Relaxed structures: In5P2As3

In In5P2As3, one As atom in 9 (site 2 of 2) was replaced by S, Se or Sn. All runs used one cell of 30 atoms, in which the atoms and the lattice relaxed.

In5P2As3 (F222), relaxed in r2SCAN (our DFT code):
{"group": "F222", "cell": {"a": 6.027, "b": 6.027, "c": 30.138}, "sites": [["As", "4b", 0, 0, 0.5], ["As", "8g", 0, 0, 0.1027], ["In", "4d", 0.25, 0.25, 0.75], ["In", "8h", 0.25, 0.25, 0.154], ["In", "8h", 0.25, 0.25, 0.5514], ["P", "8g", 0, 0, 0.298]]}

In5P2As3 (F222), relaxed in PBEsol (our DFT code):
{"group": "F222", "cell": {"a": 6.001, "b": 6.003, "c": 30.027}, "sites": [["As", "4b", 0, 0, 0.5], ["As", "8g", 0, 0, 0.1028], ["In", "4d", 0.25, 0.25, 0.75], ["In", "8h", 0.25, 0.25, 0.1542], ["In", "8h", 0.25, 0.25, 0.5515], ["P", "8g", 0, 0, 0.2979]]}

In5P2As3 (F222), relaxed in vdW-DF2 (VASP):
{"group": "F222", "cell": {"a": 6.266, "b": 6.267, "c": 31.372}, "sites": [["As", "4b", 0, 0, 0.5], ["As", "8g", 0, 0, 0.1032], ["In", "4d", 0.25, 0.25, 0.75], ["In", "8h", 0.25, 0.25, 0.1547], ["In", "8h", 0.25, 0.25, 0.5517], ["P", "8g", 0, 0, 0.2976]]}

In5P2As3 (F222), relaxed in HSE06 (our DFT code):
{"group": "F222", "cell": {"a": 6.024, "b": 6.025, "c": 30.128}, "sites": [["As", "4b", 0, 0, 0.5], ["As", "8g", 0, 0, 0.1027], ["In", "4d", 0.25, 0.25, 0.75], ["In", "8h", 0.25, 0.25, 0.1541], ["In", "8h", 0.25, 0.25, 0.5514], ["P", "8g", 0, 0, 0.2979]]}

S substituting for As (site 2 of 2) in In5P2As3 (F222), 1 in 9, relaxed in r2SCAN (our DFT code):
{"group": "F222", "cell": {"a": 6.031, "b": 18.114, "c": 30.238}, "sites": [["As", "8f", 0, 0.1656, 0], ["As", "8g", 0, 0, 0.1025], ["As", "16k", 0.0027, 0.1663, 0.6026], ["In", "4d", 0.25, 0.25, 0.75], ["In", "8h", 0.25, 0.25, 0.1538], ["In", "8h", 0.25, 0.25, 0.5514], ["In", "8i", 0.25, 0.0835, 0.25], ["In", "16k", 0.249, 0.0834, 0.8454], ["In", "16k", 0.25, 0.0838, 0.4481], ["P", "8g", 0, 0, 0.2979], ["P", "16k", 0.0005, 0.167, 0.202], ["S", "4b", 0, 0, 0.5]]}

S substituting for As (site 2 of 2) in In5P2As3 (F222), 1 in 9, relaxed in PBEsol (our DFT code):
{"group": "F222", "cell": {"a": 6.003, "b": 18.036, "c": 30.1}, "sites": [["As", "8f", 0, 0.1657, 0], ["As", "8g", 0, 0, 0.1025], ["As", "16k", 0.0029, 0.1661, 0.6027], ["In", "4d", 0.25, 0.25, 0.75], ["In", "8h", 0.25, 0.25, 0.1539], ["In", "8h", 0.25, 0.25, 0.5515], ["In", "8i", 0.25, 0.0836, 0.25], ["In", "16k", 0.2487, 0.0834, 0.8453], ["In", "16k", 0.2494, 0.0836, 0.4481], ["P", "8g", 0, 0, 0.2978], ["P", "16k", 0.0006, 0.1671, 0.2021], ["S", "4b", 0, 0, 0.5]]}

S substituting for As (site 2 of 2) in In5P2As3 (F222), 1 in 9, relaxed in vdW-DF2 (VASP):
{"group": "F222", "cell": {"a": 6.265, "b": 18.828, "c": 31.469}, "sites": [["As", "8f", 0, 0.1658, 0], ["As", "8g", 0, 0, 0.103], ["As", "16k", 0.003, 0.1661, 0.6031], ["In", "4d", 0.25, 0.25, 0.75], ["In", "8h", 0.25, 0.25, 0.1544], ["In", "8h", 0.25, 0.25, 0.5519], ["In", "8i", 0.25, 0.0837, 0.25], ["In", "16k", 0.249, 0.0835, 0.8448], ["In", "16k", 0.2496, 0.0838, 0.0522], ["P", "8g", 0, 0, 0.2975], ["P", "16k", 0.0004, 0.167, 0.2024], ["S", "4b", 0, 0, 0.5]]}

S substituting for As (site 2 of 2) in In5P2As3 (F222), 1 in 9, relaxed in HSE06 (our DFT code):
{"group": "F222", "cell": {"a": 6.029, "b": 18.106, "c": 30.228}, "sites": [["As", "8f", 0, 0.1656, 0], ["As", "8g", 0, 0, 0.1025], ["As", "16k", 0.0026, 0.1663, 0.6026], ["In", "4d", 0.25, 0.25, 0.75], ["In", "8h", 0.25, 0.25, 0.1539], ["In", "8h", 0.25, 0.25, 0.5514], ["In", "8i", 0.25, 0.0835, 0.25], ["In", "16k", 0.2491, 0.0834, 0.8454], ["In", "16k", 0.2499, 0.0837, 0.4481], ["P", "8g", 0, 0, 0.2979], ["P", "16k", 0.0005, 0.1669, 0.202], ["S", "4b", 0, 0, 0.5]]}

Se substituting for As (site 2 of 2) in In5P2As3 (F222), 1 in 9, relaxed in r2SCAN (our DFT code):
{"group": "F222", "cell": {"a": 6.047, "b": 18.165, "c": 30.324}, "sites": [["As", "8f", 0, 0.1665, 0], ["As", "8g", 0, 0, 0.1036], ["As", "16k", 0.0032, 0.1672, 0.6033], ["In", "4d", 0.25, 0.25, 0.75], ["In", "8h", 0.25, 0.25, 0.1546], ["In", "8h", 0.25, 0.25, 0.5514], ["In", "8i", 0.25, 0.0835, 0.25], ["In", "16k", 0.2431, 0.0862, 0.0537], ["In", "16k", 0.2494, 0.0834, 0.6551], ["P", "8g", 0, 0, 0.2976], ["P", "16k", 0.0002, 0.1668, 0.2023], ["Se", "4b", 0, 0, 0.5]]}

Se substituting for As (site 2 of 2) in In5P2As3 (F222), 1 in 9, relaxed in PBEsol (our DFT code):
{"group": "F222", "cell": {"a": 6.02, "b": 18.088, "c": 30.187}, "sites": [["As", "8f", 0, 0.1665, 0], ["As", "8g", 0, 0, 0.1037], ["As", "16k", 0.0034, 0.1671, 0.6034], ["In", "4d", 0.25, 0.25, 0.75], ["In", "8h", 0.25, 0.25, 0.1547], ["In", "8h", 0.25, 0.25, 0.5515], ["In", "8i", 0.25, 0.0836, 0.25], ["In", "16k", 0.2435, 0.0861, 0.0537], ["In", "16k", 0.2496, 0.0834, 0.6553], ["P", "8g", 0, 0, 0.2975], ["P", "16k", 0.0003, 0.1668, 0.2023], ["Se", "4b", 0, 0, 0.5]]}

Se substituting for As (site 2 of 2) in In5P2As3 (F222), 1 in 9, relaxed in vdW-DF2 (VASP):
{"group": "F222", "cell": {"a": 6.283, "b": 18.883, "c": 31.571}, "sites": [["As", "8f", 0, 0.1667, 0], ["As", "8g", 0, 0, 0.1042], ["As", "16k", 0.0032, 0.1671, 0.6038], ["In", "4d", 0.25, 0.25, 0.75], ["In", "8h", 0.25, 0.25, 0.1552], ["In", "8h", 0.25, 0.25, 0.5518], ["In", "8i", 0.25, 0.0836, 0.25], ["In", "16k", 0.2425, 0.0863, 0.054], ["In", "16k", 0.2493, 0.0834, 0.6557], ["P", "8g", 0, 0, 0.2972], ["P", "16k", 0.0001, 0.1668, 0.2026], ["Se", "4b", 0, 0, 0.5]]}

Se substituting for As (site 2 of 2) in In5P2As3 (F222), 1 in 9, relaxed in HSE06 (our DFT code):
{"group": "F222", "cell": {"a": 6.046, "b": 18.158, "c": 30.316}, "sites": [["As", "8f", 0, 0.1665, 0], ["As", "8g", 0, 0, 0.1037], ["As", "16k", 0.0031, 0.1671, 0.6033], ["In", "4d", 0.25, 0.25, 0.75], ["In", "8h", 0.25, 0.25, 0.1547], ["In", "8h", 0.25, 0.25, 0.5514], ["In", "8i", 0.25, 0.0835, 0.25], ["In", "16k", 0.2431, 0.0862, 0.0537], ["In", "16k", 0.2494, 0.0834, 0.6551], ["P", "8g", 0, 0, 0.2976], ["P", "16k", 0.0002, 0.1668, 0.2023], ["Se", "4b", 0, 0, 0.5]]}

Sn substituting for As (site 2 of 2) in In5P2As3 (F222), 1 in 9, relaxed in r2SCAN (our DFT code):
{"group": "F222", "cell": {"a": 6.03, "b": 18.075, "c": 30.617}, "sites": [["As", "8f", 0, 0.167, 0], ["As", "8g", 0, 0, 0.1056], ["As", "16k", 0.0004, 0.1689, 0.3958], ["In", "4d", 0.25, 0.25, 0.75], ["In", "8h", 0.25, 0.25, 0.1561], ["In", "8h", 0.25, 0.25, 0.5515], ["In", "8i", 0.25, 0.0827, 0.25], ["In", "16k", 0.2427, 0.0855, 0.0548], ["In", "16k", 0.2468, 0.0838, 0.6551], ["P", "8g", 0, 0, 0.2974], ["P", "16k", 0.0005, 0.1661, 0.7972], ["Sn", "4b", 0, 0, 0.5]]}

Sn substituting for As (site 2 of 2) in In5P2As3 (F222), 1 in 9, relaxed in PBEsol (our DFT code):
{"group": "F222", "cell": {"a": 6.004, "b": 17.997, "c": 30.482}, "sites": [["As", "8f", 0, 0.1667, 0], ["As", "8g", 0, 0, 0.1056], ["As", "16k", 0.0004, 0.1689, 0.3958], ["In", "4d", 0.25, 0.25, 0.75], ["In", "8h", 0.25, 0.25, 0.1562], ["In", "8h", 0.25, 0.25, 0.5514], ["In", "8i", 0.25, 0.0826, 0.25], ["In", "16k", 0.2426, 0.0855, 0.0548], ["In", "16k", 0.2466, 0.0839, 0.6552], ["P", "8g", 0, 0, 0.2974], ["P", "16k", 0.0006, 0.1661, 0.7971], ["Sn", "4b", 0, 0, 0.5]]}

Sn substituting for As (site 2 of 2) in In5P2As3 (F222), 1 in 9, relaxed in vdW-DF2 (VASP):
{"group": "F222", "cell": {"a": 6.271, "b": 18.813, "c": 31.91}, "sites": [["As", "8f", 0, 0.1666, 0], ["As", "8g", 0, 0, 0.106], ["As", "16k", 0.0002, 0.1688, 0.3951], ["In", "4d", 0.25, 0.25, 0.75], ["In", "8h", 0.25, 0.25, 0.1569], ["In", "8h", 0.25, 0.25, 0.5519], ["In", "8i", 0.25, 0.0827, 0.25], ["In", "16k", 0.2439, 0.0855, 0.0553], ["In", "16k", 0.2474, 0.0838, 0.656], ["P", "8g", 0, 0, 0.297], ["P", "16k", 0.0004, 0.1662, 0.7967], ["Sn", "4b", 0, 0, 0.5]]}

Sn substituting for As (site 2 of 2) in In5P2As3 (F222), 1 in 9, relaxed in HSE06 (our DFT code):
{"group": "F222", "cell": {"a": 6.027, "b": 18.06, "c": 30.627}, "sites": [["As", "8f", 0, 0.1668, 0], ["As", "8g", 0, 0, 0.1057], ["As", "16k", 0.0001, 0.1689, 0.3957], ["In", "4d", 0.25, 0.25, 0.75], ["In", "8h", 0.25, 0.25, 0.1561], ["In", "8h", 0.25, 0.25, 0.5515], ["In", "8i", 0.25, 0.0827, 0.25], ["In", "16k", 0.2427, 0.0855, 0.055], ["In", "16k", 0.2469, 0.0838, 0.6553], ["P", "8g", 0, 0, 0.2974], ["P", "16k", 0.0005, 0.1662, 0.7971], ["Sn", "4b", 0, 0, 0.5]]}
